Relaxed structures: Zn17BS18

A second B atom was put on Zn sites at different distances from the first, in B-doped ZnS. All runs used one cell of 36 atoms, in which the atoms and the lattice relaxed.

Zn17BS18 (R3m), spin-polarized, relaxed in r2SCAN:
{"group": "R3m", "cell": {"a": 11.369, "c": 18.512}, "sites": [["B", "3a", 0, 0, 0.8892], ["S", "3a", 0, 0, 0.3465], ["S", "3a", 0, 0, 0.6803], ["S", "3a", 0, 0, 0.9974], ["S", "9b", 0.193, 0.0965, 0.8542], ["S", "9b", 0.2213, 0.1106, 0.1776], ["S", "9b", 0.2219, 0.4439, 0.1813], ["S", "18c", 0.0021, 0.3334, 0.3481], ["Zn", "3a", 0, 0, 0.2215], ["Zn", "3a", 0, 0, 0.5549], ["Zn", "9b", 0.2182, 0.1091, 0.7259], ["Zn", "9b", 0.2214, 0.1107, 0.0514], ["Zn", "9b", 0.2215, 0.1107, 0.3895], ["Zn", "18c", 0.0034, 0.3366, 0.5551]]}

Zn17BS18 (R3m), spin-polarized, relaxed in PBEsol:
{"group": "R3m", "cell": {"a": 11.297, "c": 18.401}, "sites": [["B", "3a", 0, 0, 0.8892], ["S", "3a", 0, 0, 0.3466], ["S", "3a", 0, 0, 0.6802], ["S", "3a", 0, 0, 0.9971], ["S", "9b", 0.1919, 0.096, 0.8543], ["S", "9b", 0.2211, 0.1105, 0.1774], ["S", "9b", 0.2219, 0.4438, 0.1814], ["S", "18c", 0, 0.3356, 0.0148], ["Zn", "3a", 0, 0, 0.2216], ["Zn", "3a", 0, 0, 0.5548], ["Zn", "9b", 0.218, 0.109, 0.726], ["Zn", "9b", 0.2213, 0.1106, 0.0512], ["Zn", "9b", 0.2215, 0.1107, 0.3897], ["Zn", "18c", 0.0002, 0.33, 0.8884]]}

Zn17BS18 (R3m), spin-polarized, relaxed in r2SCAN+D3(BJ):
{"group": "R3m", "cell": {"a": 11.306, "c": 18.416}, "sites": [["B", "3a", 0, 0, 0.8892], ["S", "3a", 0, 0, 0.3465], ["S", "3a", 0, 0, 0.6804], ["S", "3a", 0, 0, 0.9974], ["S", "9b", 0.1933, 0.0967, 0.8542], ["S", "9b", 0.2213, 0.1107, 0.1776], ["S", "9b", 0.2219, 0.4438, 0.1813], ["S", "18c", 0.0022, 0.3335, 0.348], ["Zn", "3a", 0, 0, 0.2215], ["Zn", "3a", 0, 0, 0.555], ["Zn", "9b", 0.2184, 0.1092, 0.7261], ["Zn", "9b", 0.221, 0.1105, 0.0514], ["Zn", "9b", 0.2216, 0.1108, 0.3895], ["Zn", "18c", 0.0036, 0.3367, 0.5551]]}

Zn8BS9 (Cm), close pair, relaxed in r2SCAN:
{"group": "Cm", "cell": {"a": 14.315, "b": 11.14, "c": 8.863, "beta": 106.61}, "sites": [["B", "2a", 0.0797, 0.5, 0.0659], ["B", "2a", 0.3962, 0.5, 0.1078], ["S", "2a", 0.0044, 0, 0.007], ["S", "2a", 0.0689, 0, 0.6058], ["S", "2a", 0.1572, 0.5, 0.2762], ["S", "2a", 0.2688, 0.5, 0.9655], ["S", "2a", 0.3456, 0, 0.655], ["S", "2a", 0.4003, 0, 0.2655], ["S", "4b", 0.0149, 0.3565, 0.9976], ["S", "4b", 0.0744, 0.3353, 0.6049], ["S", "4b", 0.1824, 0.1712, 0.3219], ["S", "4b", 0.2306, 0.1686, 0.9339], ["S", "4b", 0.3474, 0.333, 0.6438], ["S", "4b", 0.4062, 0.3569, 0.2474], ["Zn", "2a", 0.0552, 0.5, 0.4406], ["Zn", "2a", 0.2237, 0, 0.7799], ["Zn", "2a", 0.2774, 0, 0.3856], ["Zn", "2a", 0.4433, 0.5, 0.728], ["Zn", "4b", 0.059, 0.1658, 0.4459], ["Zn", "4b", 0.1067, 0.1768, 0.0553], ["Zn", "4b", 0.2321, 0.3406, 0.7874], ["Zn", "4b", 0.2757, 0.3473, 0.3673], ["Zn", "4b", 0.386, 0.171, 0.1066], ["Zn", "4b", 0.4487, 0.1641, 0.7222]]}

Zn8BS9 (Cm), close pair, relaxed in PBEsol:
{"group": "Cm", "cell": {"a": 14.204, "b": 11.077, "c": 8.811, "beta": 106.52}, "sites": [["B", "2a", 0.0879, 0, 0.932], ["B", "2a", 0.2703, 0.5, 0.8912], ["S", "2a", 0.0097, 0, 0.7229], ["S", "2a", 0.0977, 0.5, 0.3946], ["S", "2a", 0.1628, 0.5, 0.9932], ["S", "2a", 0.2659, 0, 0.7362], ["S", "2a", 0.3208, 0, 0.3459], ["S", "2a", 0.4005, 0.5, 0.0307], ["S", "4b", 0.092, 0.1648, 0.3952], ["S", "4b", 0.1514, 0.1439, 0.0033], ["S", "4b", 0.2601, 0.3569, 0.7527], ["S", "4b", 0.3196, 0.3333, 0.3557], ["S", "4b", 0.436, 0.1687, 0.0669], ["S", "4b", 0.4837, 0.1716, 0.6784], ["Zn", "2a", 0.1122, 0, 0.5588], ["Zn", "2a", 0.223, 0.5, 0.2717], ["Zn", "2a", 0.3891, 0, 0.6154], ["Zn", "2a", 0.4428, 0, 0.2207], ["Zn", "4b", 0.06, 0.3241, 0.9451], ["Zn", "4b", 0.1074, 0.3341, 0.5545], ["Zn", "4b", 0.2183, 0.1647, 0.2787], ["Zn", "4b", 0.2808, 0.1716, 0.8936], ["Zn", "4b", 0.3902, 0.348, 0.632], ["Zn", "4b", 0.4347, 0.3419, 0.2118]]}

Zn8BS9 (Cm), close pair, relaxed in r2SCAN+D3(BJ):
{"group": "Cm", "cell": {"a": 14.256, "b": 11.071, "c": 8.802, "beta": 106.55}, "sites": [["B", "2a", 0.0806, 0.5, 0.0618], ["B", "2a", 0.397, 0.5, 0.1088], ["S", "2a", 0.0049, 0, 0.0071], ["S", "2a", 0.0689, 0, 0.6067], ["S", "2a", 0.1577, 0.5, 0.2745], ["S", "2a", 0.2687, 0.5, 0.9685], ["S", "2a", 0.3452, 0, 0.655], ["S", "2a", 0.4006, 0, 0.2656], ["S", "4b", 0.0145, 0.3559, 0.9965], ["S", "4b", 0.0744, 0.3357, 0.6052], ["S", "4b", 0.1824, 0.1713, 0.3221], ["S", "4b", 0.2306, 0.1688, 0.9345], ["S", "4b", 0.3466, 0.3333, 0.6436], ["S", "4b", 0.4068, 0.3566, 0.2489], ["Zn", "2a", 0.0559, 0.5, 0.4394], ["Zn", "2a", 0.2236, 0, 0.7805], ["Zn", "2a", 0.2774, 0, 0.3852], ["Zn", "2a", 0.4432, 0.5, 0.7282], ["Zn", "4b", 0.0593, 0.1661, 0.4466], ["Zn", "4b", 0.1065, 0.1768, 0.0549], ["Zn", "4b", 0.2316, 0.3416, 0.7882], ["Zn", "4b", 0.2758, 0.3474, 0.3667], ["Zn", "4b", 0.3861, 0.1714, 0.1066], ["Zn", "4b", 0.448, 0.1644, 0.7212]]}

Zn8BS9 (Cm), middle pair, relaxed in r2SCAN:
{"group": "Cm", "cell": {"a": 13.817, "b": 11.364, "c": 8.89, "beta": 105.11}, "sites": [["B", "2a", 0.2828, 0, 0.3908], ["B", "2a", 0.3881, 0.5, 0.1109], ["S", "2a", 0.0664, 0, 0.5994], ["S", "2a", 0.1779, 0.5, 0.3209], ["S", "2a", 0.2563, 0.5, 0.9526], ["S", "2a", 0.3405, 0, 0.6187], ["S", "2a", 0.3886, 0, 0.282], ["S", "2a", 0.4975, 0.5, 0.0033], ["S", "4b", 0.0118, 0.3365, 0.9876], ["S", "4b", 0.0714, 0.3303, 0.5944], ["S", "4b", 0.1982, 0.1447, 0.3291], ["S", "4b", 0.2327, 0.1637, 0.931], ["S", "4b", 0.3471, 0.332, 0.6486], ["S", "4b", 0.4027, 0.3557, 0.2425], ["Zn", "2a", 0.0521, 0.5, 0.4483], ["Zn", "2a", 0.1147, 0.5, 0.0561], ["Zn", "2a", 0.2232, 0, 0.7707], ["Zn", "2a", 0.44, 0.5, 0.7271], ["Zn", "4b", 0.0586, 0.162, 0.4368], ["Zn", "4b", 0.1077, 0.1667, 0.0647], ["Zn", "4b", 0.2243, 0.3337, 0.7833], ["Zn", "4b", 0.2766, 0.3319, 0.3793], ["Zn", "4b", 0.3856, 0.1693, 0.1199], ["Zn", "4b", 0.4436, 0.1646, 0.718]]}

Zn8BS9 (Cm), middle pair, relaxed in PBEsol:
{"group": "Cm", "cell": {"a": 13.754, "b": 11.259, "c": 8.849, "beta": 105.12}, "sites": [["B", "2a", 0.2819, 0, 0.3893], ["B", "2a", 0.3889, 0.5, 0.1133], ["S", "2a", 0.0665, 0, 0.6009], ["S", "2a", 0.1775, 0.5, 0.3207], ["S", "2a", 0.2573, 0.5, 0.954], ["S", "2a", 0.3401, 0, 0.6172], ["S", "2a", 0.388, 0, 0.2805], ["S", "2a", 0.4974, 0.5, 0.0048], ["S", "4b", 0.0119, 0.3364, 0.9879], ["S", "4b", 0.0713, 0.3298, 0.5936], ["S", "4b", 0.1981, 0.1442, 0.3288], ["S", "4b", 0.2324, 0.1638, 0.9308], ["S", "4b", 0.3469, 0.3319, 0.6491], ["S", "4b", 0.4028, 0.3565, 0.2436], ["Zn", "2a", 0.0514, 0.5, 0.4476], ["Zn", "2a", 0.1155, 0.5, 0.0553], ["Zn", "2a", 0.2239, 0, 0.77], ["Zn", "2a", 0.4402, 0.5, 0.7287], ["Zn", "4b", 0.0587, 0.1609, 0.4367], ["Zn", "4b", 0.1076, 0.1658, 0.0641], ["Zn", "4b", 0.2238, 0.3345, 0.783], ["Zn", "4b", 0.2773, 0.3322, 0.3806], ["Zn", "4b", 0.3852, 0.1695, 0.1183], ["Zn", "4b", 0.444, 0.1642, 0.7181]]}

Zn8BS9 (Cm), middle pair, relaxed in r2SCAN+D3(BJ):
{"group": "Cm", "cell": {"a": 13.741, "b": 11.31, "c": 8.839, "beta": 105.18}, "sites": [["B", "2a", 0.2827, 0, 0.3909], ["B", "2a", 0.3882, 0.5, 0.1111], ["S", "2a", 0.0664, 0, 0.5991], ["S", "2a", 0.1782, 0.5, 0.3211], ["S", "2a", 0.2561, 0.5, 0.9522], ["S", "2a", 0.3407, 0, 0.6192], ["S", "2a", 0.3886, 0, 0.2819], ["S", "2a", 0.4976, 0.5, 0.0034], ["S", "4b", 0.0117, 0.3366, 0.9878], ["S", "4b", 0.0714, 0.3301, 0.5943], ["S", "4b", 0.1981, 0.1448, 0.329], ["S", "4b", 0.2327, 0.1637, 0.9311], ["S", "4b", 0.3471, 0.3321, 0.6485], ["S", "4b", 0.4027, 0.3554, 0.2425], ["Zn", "2a", 0.0523, 0.5, 0.4481], ["Zn", "2a", 0.1147, 0.5, 0.0559], ["Zn", "2a", 0.2235, 0, 0.7709], ["Zn", "2a", 0.4403, 0.5, 0.7273], ["Zn", "4b", 0.0585, 0.1621, 0.4363], ["Zn", "4b", 0.1074, 0.1665, 0.0645], ["Zn", "4b", 0.2244, 0.3337, 0.7834], ["Zn", "4b", 0.2767, 0.3315, 0.3788], ["Zn", "4b", 0.3857, 0.169, 0.1206], ["Zn", "4b", 0.4434, 0.1646, 0.718]]}

Zn8BS9 (R3m), far pair, relaxed in r2SCAN:
{"group": "R3m", "cell": {"a": 11.342, "c": 18.216}, "sites": [["B", "3a", 0, 0, 0.2201], ["B", "3a", 0, 0, 0.889], ["S", "3a", 0, 0, 0.3294], ["S", "3a", 0, 0, 0.6793], ["S", "3a", 0, 0, 0.9983], ["S", "9b", 0.1904, 0.0952, 0.1847], ["S", "9b", 0.1911, 0.0955, 0.855], ["S", "9b", 0.2221, 0.4442, 0.1788], ["S", "18c", 0.0004, 0.3312, 0.6831], ["Zn", "3a", 0, 0, 0.5532], ["Zn", "9b", 0.2168, 0.1084, 0.055], ["Zn", "9b", 0.217, 0.1085, 0.7263], ["Zn", "9b", 0.2202, 0.1101, 0.3851], ["Zn", "18c", 0.0003, 0.3379, 0.5543]]}

Zn8BS9 (R3m), far pair, relaxed in PBEsol:
{"group": "R3m", "cell": {"a": 11.268, "c": 18.107}, "sites": [["B", "3a", 0, 0, 0.2198], ["B", "3a", 0, 0, 0.8892], ["S", "3a", 0, 0, 0.329], ["S", "3a", 0, 0, 0.6794], ["S", "3a", 0, 0, 0.9982], ["S", "9b", 0.1898, 0.0949, 0.1844], ["S", "9b", 0.1911, 0.0955, 0.8554], ["S", "9b", 0.2221, 0.4443, 0.1788], ["S", "18c", 0.0002, 0.331, 0.6831], ["Zn", "3a", 0, 0, 0.5533], ["Zn", "9b", 0.2165, 0.1083, 0.0548], ["Zn", "9b", 0.2169, 0.1085, 0.7268], ["Zn", "9b", 0.2199, 0.1099, 0.3849], ["Zn", "18c", 0.0001, 0.3378, 0.5543]]}

Zn8BS9 (R3m), far pair, relaxed in r2SCAN+D3(BJ):
{"group": "R3m", "cell": {"a": 11.278, "c": 18.115}, "sites": [["B", "3a", 0, 0, 0.2202], ["B", "3a", 0, 0, 0.8891], ["S", "3a", 0, 0, 0.3295], ["S", "3a", 0, 0, 0.6794], ["S", "3a", 0, 0, 0.9984], ["S", "9b", 0.1907, 0.0954, 0.1848], ["S", "9b", 0.1917, 0.0958, 0.855], ["S", "9b", 0.222, 0.444, 0.1789], ["S", "18c", 0.0004, 0.3313, 0.683], ["Zn", "3a", 0, 0, 0.5533], ["Zn", "9b", 0.2167, 0.1084, 0.0551], ["Zn", "9b", 0.2173, 0.1087, 0.7263], ["Zn", "9b", 0.2199, 0.11, 0.385], ["Zn", "18c", 0.0004, 0.3382, 0.5542]]}
